Crystal record: Zr4GeC2S (P-6m2)

This crystal was modelled from Hf4GeC2S (P-6m2) by replacing Hf by Zr.

Method
Our DFT code relaxed the cell in r2SCAN, with our DFT code's soft PAW datasets, plane waves to 500 eV, Gaussian smearing of 0.1 eV. A copy was also relaxed with PBEsol (our DFT code) and the machine-learned potential PET-OMat-S.

Computing times, on virtual CPUs of a shared AMD EPYC server
Method | k-points | One run
r2SCAN (our DFT code) | 14×14×3 | 53 s on 1 CPU
PBEsol (our DFT code) | 14×14×3 | 34 s on 1 CPU
r2SCAN+rVV10 (VASP) | 14×14×3 | not given
rMS-RPBEl (VASP) | 14×14×3 | not given
HSE06 (our DFT code) | 11×11×3 | 45 s on 6 CPUs
HSEsol (our DFT code) | 11×11×3 | 48 s on 6 CPUs
PET-OMat-S | n/a | under 1 s on 1 CPU
One run is the wall time to compute the 8-atom cell from scratch, at fixed geometry with those k-points, plus any analysis of its bands, orbitals and charges, which differs between methods.

The formation energy's elemental references include diamond-cubic C and the S8 molecule. The resistivity is only the part that phonons cause in a perfect, ordered crystal, by the Boltzmann equation with harmonic phonons and no thermal expansion. In tests, half of 74 compounds measured 1.1 to 2 times r2SCAN's value, or 1.2 to 2.1 times PBEsol's, in part from their defects. A quarter measured more, carbides often several times as much, and a few about a third less than was computed. The mean over directions is the inverse of the mean conductivity, and is near a polycrystal's value.

Properties
Formation energy (eV/atom): r2SCAN gives −1.259, PBEsol gives −1.200, PET-OMat-S gives −1.132
Volume per atom (Å³): r2SCAN gives 16.06, PBEsol gives 15.60, PET-OMat-S gives 16.10
Resistivity from phonons at 300 K (mean over directions), in μΩ cm: PBEsol gives 46.6
Bulk modulus (GPa): PBEsol gives 166, PET-OMat-S gives 146

It has no band gap in r2SCAN, and the states at the Fermi level are mainly Zr d. It has none in HSE06 or HSEsol either.

Stability
At 0 K, PBEsol finds no imaginary vibration in a supercell of 400 atoms.

Structure
The crystal is hexagonal (P-6m2). Its primitive cell in fractional coordinates:
a, b, c = 3.385, 3.385, 12.945 Å; α, β, γ = 90°, 90°, 120°
C 0.6667 0.3333 0.2621
C 0.6667 0.3333 0.7379
S 0.3333 0.6667 0.5
Ge 0 0 0
Zr 0 0 0.3587
Zr 0 0 0.6413
Zr 0.3333 0.6667 0.1656
Zr 0.3333 0.6667 0.8344